Relaxed structures: HfC

In HfC, every C atom was replaced by B or N. Each began in the structure of HfC, and the atoms and the lattice relaxed within its symmetry.

HfC (Fm-3m), relaxed in revPBE (Quantum ESPRESSO):
{"group": "Fm-3m", "cell": {"a": 4.669}, "sites": [["C", "4b", 0, 0, 0.5], ["Hf", "4a", 0, 0, 0]]}

HfB (Fm-3m), relaxed in PBEsol (VASP):
{"group": "Fm-3m", "cell": {"a": 4.791}, "sites": [["B", "4b", 0, 0, 0.5], ["Hf", "4a", 0, 0, 0]]}

HfB (Fm-3m), relaxed in revPBE (Quantum ESPRESSO):
{"group": "Fm-3m", "cell": {"a": 4.86}, "sites": [["B", "4b", 0, 0, 0.5], ["Hf", "4a", 0, 0, 0]]}

HfN (Fm-3m), relaxed in revPBE (Quantum ESPRESSO):
{"group": "Fm-3m", "cell": {"a": 4.559}, "sites": [["Hf", "4a", 0, 0, 0], ["N", "4b", 0, 0, 0.5]]}

HfB (Fm-3m), held on the lattice of HfC, relaxed in PBEsol (VASP):
{"group": "Fm-3m", "cell": {"a": 4.605}, "sites": [["B", "4b", 0, 0, 0.5], ["Hf", "4a", 0, 0, 0]]}

HfB (Fm-3m), held on the lattice of HfC, relaxed in revPBE (Quantum ESPRESSO):
{"group": "Fm-3m", "cell": {"a": 4.669}, "sites": [["B", "4b", 0, 0, 0.5], ["Hf", "4a", 0, 0, 0]]}
